Relaxed structures from a DFT study of Zn on Sn's site in SnO2 (P42/mnm)

They can include metastable forms, forms that only their symmetry keeps from distorting, and reference structures, such as a clean host or a free molecule. Many lattices were held, and may come from another functional.

A supercell with the defect (48 O, 23 Sn and 1 Zn atoms, charge -2), relaxed in r2SCAN:
72
Lattice="9.5296 0 0 0 9.5296 0 0 0 9.6208" pbc="T T T"
Sn 4.765 0 0
O 1.47 1.47 0
O 6.193 1.477 0
O 3.321 3.321 0
O 8.053 3.337 0
Sn 0 4.765 0
Sn 4.765 4.765 0
O 1.477 6.193 0
O 6.208 6.208 0
O 3.337 8.053 0
O 8.059 8.059 0
Zn 0 9.529 0
O 3.844 0.92 1.61
O 8.589 0.941 1.645
Sn 2.354 2.354 1.581
Sn 7.177 2.353 1.604
O 0.92 3.843 1.61
O 5.7 3.829 1.608
O 3.83 5.7 1.608
O 8.61 5.686 1.61
Sn 2.354 7.176 1.604
Sn 7.176 7.176 1.581
O 0.941 8.588 1.645
O 5.686 8.609 1.61
Sn 0 0 3.164
Sn 4.765 0 3.208
O 1.468 1.468 3.221
O 6.192 1.477 3.221
O 3.305 3.305 3.194
O 8.053 3.337 3.221
Sn 0 4.765 3.208
Sn 4.765 4.765 3.198
O 1.477 6.192 3.221
O 6.225 6.224 3.193
O 3.338 8.053 3.221
O 8.062 8.062 3.221
O 3.835 0.921 4.81
O 8.609 0.921 4.81
Sn 2.389 2.389 4.81
Sn 7.156 2.374 4.81
O 0.921 3.835 4.811
O 5.687 3.842 4.81
O 3.842 5.687 4.81
O 8.609 5.694 4.81
Sn 7.141 7.141 4.81
Sn 2.374 7.156 4.811
O 0.921 8.609 4.811
O 5.695 8.609 4.811
Sn 4.765 0 6.413
O 1.468 1.468 6.399
O 6.192 1.477 6.4
O 3.305 3.305 6.427
O 8.053 3.338 6.4
Sn 0 4.765 6.413
Sn 4.765 4.765 6.423
O 1.477 6.192 6.4
O 6.224 6.225 6.427
O 3.338 8.053 6.4
O 8.062 8.062 6.399
Sn 0 0 6.457
O 3.843 0.92 8.011
O 8.588 0.941 7.976
Sn 2.354 2.354 8.04
Sn 7.176 2.354 8.017
O 0.92 3.843 8.011
O 5.7 3.829 8.013
O 3.829 5.7 8.013
O 8.609 5.686 8.011
Sn 2.354 7.177 8.017
Sn 7.176 7.176 8.04
O 0.941 8.589 7.976
O 5.686 8.609 8.011

A supercell with the defect (128 O, 63 Sn and 1 Zn atoms, charge -2), relaxed in r2SCAN:
192
Lattice="-9.5296 -9.5296 0 9.5296 -9.5296 0 0 -9.5296 12.8278" pbc="T T T"
O -1.487 -15.711 0
Sn -0.003 -14.302 0
O -3.304 -12.834 0
O 1.449 -12.829 0
O -6.181 -11.016 0
O -1.454 -10.983 0
O 3.299 -10.979 0
Sn -4.772 -9.533 0
Sn 0 -9.53 0
Sn 4.772 -9.527 0
O -8.055 -8.055 0
O -3.299 -8.08 0
O 1.454 -8.076 0
O 6.181 -8.043 0
O -6.203 -6.203 0
O -1.449 -6.231 0
O 3.304 -6.225 0
Sn -4.765 -4.765 0
Sn 0.003 -4.757 0
Sn 4.765 -4.765 0
O -3.326 -3.327 0
O 1.487 -3.349 0
O -1.475 -1.475 0
Zn 0 0 0
O -0.945 -18.114 1.634
Sn -2.356 -16.703 1.601
Sn 2.357 -16.702 1.578
O -3.836 -15.224 1.606
O 0.928 -15.196 1.611
O -5.694 -13.365 1.606
O 3.834 -13.363 1.608
O -0.918 -13.349 1.605
Sn -7.173 -11.885 1.601
Sn -2.382 -11.911 1.605
Sn 2.382 -11.911 1.604
Sn 7.172 -11.887 1.578
O -8.585 -10.475 1.634
O 0.923 -10.453 1.609
O 5.667 -10.458 1.611
O -3.82 -10.447 1.604
O -5.667 -8.601 1.611
O -0.923 -8.606 1.609
O 3.82 -8.612 1.605
Sn -2.382 -7.148 1.604
Sn 2.382 -7.148 1.605
O -3.834 -5.696 1.608
O 0.918 -5.71 1.605
O -0.928 -3.863 1.611
Sn 0 -19.059 3.134
O -3.346 -17.578 3.219
O 1.467 -17.592 3.215
O 3.309 -15.751 3.19
O -1.481 -15.713 3.219
Sn -4.765 -14.294 3.201
Sn -0.004 -14.291 3.207
Sn 4.765 -14.295 3.2
O -8.048 -12.875 3.219
O -3.304 -12.833 3.214
O 1.45 -12.827 3.213
O 6.221 -12.838 3.19
O -6.184 -11.011 3.219
O -1.455 -10.984 3.214
O 3.297 -10.98 3.213
O 8.062 -10.997 3.215
Sn -4.761 -9.534 3.207
Sn 0 -9.529 3.22
Sn 4.761 -9.525 3.207
O -3.297 -8.079 3.213
O 1.455 -8.075 3.214
O -1.451 -6.232 3.213
O 3.304 -6.226 3.214
Sn 0.004 -4.768 3.207
O 0.924 -19.984 4.793
O -0.924 -18.135 4.794
O 3.849 -18.131 4.812
Sn -2.379 -16.681 4.802
Sn 2.386 -16.673 4.794
O -3.842 -15.218 4.816
O 0.928 -15.21 4.812
O 5.69 -15.22 4.81
O -5.688 -13.371 4.816
O -0.919 -13.357 4.817
O 3.839 -13.369 4.809
O 8.601 -13.379 4.812
Sn -7.151 -11.908 4.802
Sn -2.38 -11.91 4.819
Sn 2.381 -11.91 4.815
Sn 7.144 -11.916 4.794
O 0.923 -10.452 4.827
O 5.68 -10.458 4.812
O -3.828 -10.449 4.817
O -0.923 -8.607 4.827
O 3.828 -8.61 4.817
Sn -2.381 -7.149 4.815
Sn 2.38 -7.149 4.819
O 0.919 -5.702 4.817
O -1.46 -20.519 6.403
Sn 0 -19.059 6.382
O -3.309 -17.6 6.411
O 1.459 -17.6 6.403
O 6.22 -17.6 6.417
O -6.222 -15.752 6.421
O 3.307 -15.752 6.407
O -1.459 -15.749 6.411
O 8.07 -15.75 6.417
Sn -4.765 -14.294 6.414
Sn 0 -14.294 6.414
Sn 4.765 -14.294 6.414
O -8.07 -12.839 6.41
O -3.307 -12.837 6.421
O 1.46 -12.839 6.417
O 6.222 -12.837 6.407
O -6.22 -10.989 6.411
O -1.459 -10.989 6.424
O 3.309 -10.989 6.417
Sn -4.765 -9.53 6.414
Sn 0 -9.529 6.446
Sn 4.765 -9.53 6.414
O 1.46 -8.07 6.424
Sn 0 -4.765 6.414
O -0.919 -22.887 8.011
Sn -2.38 -21.439 8.009
Sn 2.381 -21.44 8.012
O -3.828 -19.978 8.011
O 0.923 -19.982 8.001
O -5.68 -18.131 8.016
O -0.923 -18.136 8.001
O 3.828 -18.14 8.011
Sn -7.144 -16.673 8.033
Sn -2.381 -16.679 8.012
Sn 2.38 -16.679 8.009
Sn 7.151 -16.68 8.026
O -8.601 -15.21 8.016
O -3.839 -15.22 8.018
O 0.919 -15.231 8.011
O 5.688 -15.218 8.012
O -5.69 -13.368 8.018
O -0.928 -13.379 8.016
O 3.842 -13.371 8.012
Sn -2.386 -11.915 8.033
Sn 2.379 -11.908 8.026
O -3.849 -10.458 8.016
O 0.924 -10.454 8.034
O -0.924 -8.605 8.034
Sn -0.004 -23.82 9.621
O -3.304 -22.363 9.613
O 1.451 -22.357 9.614
O -1.455 -20.514 9.613
O 3.297 -20.51 9.614
Sn -4.761 -19.063 9.621
Sn 0 -19.059 9.608
Sn 4.761 -19.055 9.621
O -8.062 -17.592 9.612
O -3.297 -17.609 9.614
O 1.455 -17.604 9.614
O 6.184 -17.578 9.608
O -6.221 -15.75 9.637
O -1.45 -15.762 9.614
O 3.304 -15.755 9.613
O 8.048 -15.713 9.608
Sn -4.765 -14.294 9.628
Sn 0.004 -14.298 9.621
Sn 4.765 -14.294 9.626
O 1.481 -12.875 9.608
O -3.309 -12.838 9.637
O -1.467 -10.997 9.613
O 3.346 -11.011 9.608
Sn 0 -9.529 9.694
O 0.928 -24.726 11.217
O -0.918 -22.879 11.223
O 3.834 -22.893 11.22
Sn -2.382 -21.441 11.223
Sn 2.382 -21.441 11.223
O -3.82 -19.977 11.223
O 0.923 -19.982 11.218
O 5.667 -19.987 11.217
O -5.667 -18.131 11.216
O -0.923 -18.136 11.218
O 3.82 -18.141 11.223
O 8.584 -18.113 11.194
Sn -2.382 -16.677 11.223
Sn 2.382 -16.677 11.223
Sn 7.174 -16.703 11.227
O -3.834 -15.225 11.22
O 0.918 -15.239 11.223
O 5.694 -15.224 11.222
O -0.928 -13.392 11.217
O 3.836 -13.365 11.222
Sn 2.356 -11.885 11.227
O 0.945 -10.475 11.194
Sn -7.172 -16.702 11.25
Sn -2.357 -11.887 11.25

A supercell with the defect (48 O, 23 Sn and 1 Zn atoms, charge -2), relaxed in HSE06:
72
Lattice="9.5124 0 0 0 9.5124 0 0 0 9.5805" pbc="T T T"
Zn 0 0 0
Sn 4.756 0 0
O 1.479 1.478 0
O 6.185 1.473 0
O 3.318 3.318 0
O 8.039 3.328 0
Sn 0 4.756 0
Sn 4.756 4.756 0
O 1.473 6.185 0
O 6.195 6.195 0
O 3.328 8.039 0
O 8.034 8.034 0
O 3.839 0.919 1.603
O 8.57 0.942 1.648
Sn 7.163 2.349 1.598
Sn 2.353 2.353 1.576
O 0.919 3.839 1.603
O 5.689 3.824 1.602
O 3.824 5.689 1.602
O 8.594 5.673 1.603
Sn 2.349 7.163 1.598
Sn 7.159 7.159 1.576
O 0.943 8.57 1.649
O 5.673 8.594 1.603
Sn 0 0 3.152
Sn 4.756 0 3.194
O 1.468 1.467 3.207
O 6.182 1.475 3.208
O 3.299 3.299 3.182
O 8.038 3.331 3.208
Sn 0 4.756 3.194
Sn 4.756 4.756 3.185
O 1.475 6.181 3.208
O 6.214 6.213 3.182
O 3.331 8.038 3.208
O 8.045 8.045 3.207
O 3.829 0.918 4.79
O 8.594 0.918 4.79
Sn 2.383 2.383 4.79
Sn 7.143 2.369 4.79
O 0.918 3.829 4.79
O 5.676 3.837 4.79
O 3.837 5.676 4.79
O 8.595 5.683 4.79
Sn 2.369 7.143 4.79
Sn 7.129 7.129 4.79
O 0.918 8.594 4.791
O 5.683 8.595 4.79
Sn 0 0 6.429
Sn 4.756 0 6.386
O 1.467 1.467 6.373
O 6.181 1.475 6.372
O 3.299 3.299 6.399
O 8.038 3.331 6.372
Sn 0 4.756 6.386
Sn 4.756 4.756 6.396
O 1.475 6.181 6.372
O 6.213 6.213 6.399
O 3.331 8.038 6.372
O 8.045 8.045 6.373
O 8.57 0.943 7.932
O 0.942 8.57 7.932
O 3.839 0.919 7.977
Sn 7.163 2.349 7.982
Sn 2.353 2.353 8.005
O 0.919 3.839 7.978
O 5.689 3.824 7.978
O 3.824 5.689 7.978
O 8.594 5.673 7.977
Sn 2.349 7.163 7.983
Sn 7.159 7.159 8.005
O 5.673 8.594 7.978

A supercell with the defect (48 O, 23 Sn and 1 Zn atoms, charge -2), relaxed in PBEsol:
72
Lattice="9.5435 0 0 0 9.5435 0 0 0 9.6478" pbc="T T T"
Zn 0 0 0
Sn 4.772 0 0
O 1.47 1.47 0
O 6.202 1.483 0
O 3.324 3.324 0
O 8.061 3.342 0
Sn 0 4.772 0
Sn 4.772 4.772 0
O 1.483 6.202 0
O 6.22 6.219 0
O 3.342 8.061 0
O 8.073 8.073 0
O 3.85 0.919 1.614
O 8.608 0.936 1.638
Sn 2.357 2.357 1.585
Sn 7.19 2.354 1.608
O 0.919 3.85 1.614
O 5.708 3.835 1.613
O 3.836 5.708 1.613
O 8.624 5.693 1.614
Sn 2.354 7.189 1.609
Sn 7.187 7.186 1.585
O 0.937 8.607 1.639
O 5.694 8.624 1.614
Sn 0 0 3.172
Sn 4.772 0 3.217
O 1.472 1.471 3.23
O 6.204 1.481 3.229
O 3.308 3.308 3.201
O 8.063 3.34 3.229
Sn 0 4.772 3.217
Sn 4.772 4.772 3.206
O 1.481 6.203 3.23
O 6.236 6.236 3.201
O 3.341 8.063 3.23
O 8.072 8.072 3.23
O 3.842 0.92 4.824
O 8.624 0.92 4.823
Sn 2.393 2.393 4.824
Sn 7.167 2.377 4.823
O 0.92 3.842 4.824
O 5.694 3.849 4.824
O 3.849 5.694 4.824
O 8.624 5.701 4.824
Sn 2.377 7.167 4.824
Sn 7.15 7.15 4.824
O 0.92 8.624 4.825
O 5.701 8.624 4.824
Sn 4.772 0 6.431
O 1.471 1.472 6.418
O 6.203 1.481 6.418
O 3.308 3.308 6.446
O 8.063 3.341 6.418
Sn 0 4.772 6.431
Sn 4.772 4.772 6.442
O 1.481 6.204 6.419
O 6.236 6.236 6.446
O 3.34 8.063 6.419
O 8.072 8.072 6.418
Sn 0 0 6.476
O 3.85 0.919 8.034
O 8.607 0.937 8.009
Sn 7.189 2.354 8.039
O 5.708 3.836 8.035
O 0.919 3.85 8.034
O 3.835 5.708 8.035
O 8.624 5.694 8.034
Sn 2.354 7.19 8.04
O 0.936 8.608 8.01
O 5.693 8.624 8.034
Sn 2.357 2.357 8.063
Sn 7.186 7.187 8.063
